Crystal record: Mg2Pd5Ag4Au (Cm)

Mg2Pd5Ag4Au was modelled from Mg2Pd5Au5 (C2/m) by replacing 80% of the Au by Ag in an ordered pattern.

How was it computed?
We optimised the atoms and lattice with plane-wave r2SCAN in VASP, keeping the symmetry. For comparison we relaxed it with PBEsol (VASP) and the machine-learned potential SevenNet-l3i5.

Computing times, on virtual CPUs of a shared Intel Xeon server
Method | k-points | One run
r2SCAN (VASP) | 9×9×4 | not given
r2SCAN (GPAW) | 9×9×4 | 23 min on 8 CPUs
PBEsol (VASP) | 9×9×4 | not given
MS-PBEl (VASP) | 9×9×4 | not given
SevenNet-l3i5 | n/a | under 1 s on 1 CPU
One run is the wall time to compute the 12-atom cell from scratch, at fixed geometry with those k-points, plus any analysis of its bands, orbitals and charges, which differs between methods.

The density of states is a broadened average over interpolated bands, and can be 20% or more from the value at the Fermi level itself.

Where are the atoms?
The crystal is monoclinic (Cm). Its primitive cell in extended XYZ format, in Å:
12
Lattice="5.9622 -2.0329 0.0053 5.9622 2.0329 0.0053 -3.9384 0 7.9702" pbc="T T T"
Mg -1.922 0 5.964
Mg 9.89 0 2.028
Pd 0.005 0 0.007
Pd -0.006 0 3.964
Pd 7.982 0 4.02
Pd 2.034 0 2.018
Pd 5.955 0 5.963
Ag 3.992 0 3.986
Ag 4.003 0 0.009
Ag 1.973 0 5.956
Ag 6.007 0 2.02
Au 4.008 0 7.96

What is known of its stability?
At 0 K, SevenNet-l3i5 finds no imaginary vibration in a supercell of 48 atoms. Its r2SCAN energy of mixing from Mg2Pd5Au5 and Mg2Pd5Ag5 in the C2/m structure is −6 meV/atom.

What does the calculation predict?
Method | Formation energy (eV/atom) | Volume per atom (Å³) | Bulk modulus (GPa) | Density of states within 0.4 eV of E_F (states/eV per atom)
r2SCAN | −0.302 | 16.11 | n/a | 0.32
PBEsol | −0.296 | 15.67 | n/a | 0.35
SevenNet-l3i5 | −0.288 | 16.76 | 110 | n/a

It has no band gap in r2SCAN.